Relaxed structures: Ba2LaBiO6

In Ba2LaBiO6, every Bi atom was replaced by As or Sb. Each began in the structure of Ba2LaBiO6, and the atoms and the lattice relaxed within its symmetry.

Ba2LaBiO6 (C2/m), relaxed in r2SCAN+D3(BJ)-ATM (our DFT code):
{"group": "C2/m", "cell": {"a": 10.689, "b": 6.186, "c": 6.259, "beta": 125.13}, "sites": [["Ba", "4i", 0.2475, 0, 0.7392], ["Bi", "2d", 0, 0.5, 0.5], ["La", "2a", 0, 0, 0], ["O", "4i", 0.2341, 0.5, 0.8119], ["O", "8j", 0.0432, 0.2612, 0.3102]]}

Ba2LaBiO6 (C2/m), relaxed in PBEsol+D3 (SIESTA):
{"group": "C2/m", "cell": {"a": 10.637, "b": 6.148, "c": 6.267, "beta": 124.87}, "sites": [["Ba", "4i", 0.2465, 0, 0.7351], ["Bi", "2d", 0, 0.5, 0.5], ["La", "2a", 0, 0, 0], ["O", "4i", 0.237, 0.5, 0.8237], ["O", "8j", 0.0504, 0.2566, 0.3143]]}

Ba2LaAsO6 (started in C2/m), relaxed in PBEsol (our DFT code):
{"group": "Fm-3m", "cell": {"a": 8.368}, "sites": [["As", "4b", 0, 0, 0.5], ["Ba", "8c", 0.25, 0.25, 0.25], ["La", "4a", 0, 0, 0], ["O", "24e", 0, 0, 0.2778]]}

Ba2LaAsO6 (started in C2/m), relaxed in r2SCAN+D3(BJ)-ATM (our DFT code):
{"group": "Fm-3m", "cell": {"a": 8.392}, "sites": [["As", "4b", 0, 0, 0.5], ["Ba", "8c", 0.25, 0.25, 0.25], ["La", "4a", 0, 0, 0], ["O", "24e", 0, 0, 0.2792]]}

Ba2LaSbO6 (C2/m), relaxed in r2SCAN+D3(BJ)-ATM (our DFT code):
{"group": "C2/m", "cell": {"a": 10.529, "b": 6.079, "c": 6.14, "beta": 125.25}, "sites": [["Ba", "4i", 0.2481, 0, 0.7442], ["La", "2a", 0, 0, 0], ["O", "4i", 0.228, 0.5, 0.7871], ["O", "8j", 0.0316, 0.2687, 0.3049], ["Sb", "2d", 0, 0.5, 0.5]]}

Ba2LaSbO6 (C2/m), relaxed in PBEsol+D3 (SIESTA):
{"group": "C2/m", "cell": {"a": 10.471, "b": 6.038, "c": 6.155, "beta": 125.02}, "sites": [["Ba", "4i", 0.2467, 0, 0.7399], ["La", "2a", 0, 0, 0], ["O", "4i", 0.2308, 0.5, 0.8018], ["O", "8j", 0.0399, 0.2637, 0.3108], ["Sb", "2d", 0, 0.5, 0.5]]}

Ba2LaSbO6 (C2/m), held on the lattice of Ba2LaBiO6, relaxed in r2SCAN (our DFT code):
{"group": "C2/m", "cell": {"a": 10.715, "b": 6.204, "c": 6.27, "beta": 125.11}, "sites": [["Ba", "4i", 0.2468, 0, 0.7418], ["La", "2a", 0, 0, 0], ["O", "4i", 0.2274, 0.5, 0.7789], ["O", "8j", 0.0284, 0.2694, 0.3025], ["Sb", "2d", 0, 0.5, 0.5]]}

Ba2LaSbO6 (C2/m), held on the lattice of Ba2LaBiO6, relaxed in PBEsol (our DFT code):
{"group": "C2/m", "cell": {"a": 10.638, "b": 6.165, "c": 6.235, "beta": 125.03}, "sites": [["Ba", "4i", 0.2464, 0, 0.7394], ["La", "2a", 0, 0, 0], ["O", "4i", 0.2287, 0.5, 0.7882], ["O", "8j", 0.0332, 0.2673, 0.3061], ["Sb", "2d", 0, 0.5, 0.5]]}

Ba2LaSbO6 (C2/m), held on the lattice of Ba2LaBiO6, relaxed in r2SCAN+D3(BJ)-ATM (our DFT code):
{"group": "C2/m", "cell": {"a": 10.689, "b": 6.186, "c": 6.259, "beta": 125.13}, "sites": [["Ba", "4i", 0.2468, 0, 0.742], ["La", "2a", 0, 0, 0], ["O", "4i", 0.2275, 0.5, 0.7802], ["O", "8j", 0.0289, 0.2692, 0.3031], ["Sb", "2d", 0, 0.5, 0.5]]}

Ba2LaSbO6 (C2/m), held on the lattice of Ba2LaBiO6, relaxed in PBEsol+D3 (SIESTA):
{"group": "C2/m", "cell": {"a": 10.637, "b": 6.148, "c": 6.267, "beta": 124.87}, "sites": [["Ba", "4i", 0.2452, 0, 0.7367], ["La", "2a", 0, 0, 0], ["O", "4i", 0.2304, 0.5, 0.7971], ["O", "8j", 0.0383, 0.264, 0.3098], ["Sb", "2d", 0, 0.5, 0.5]]}
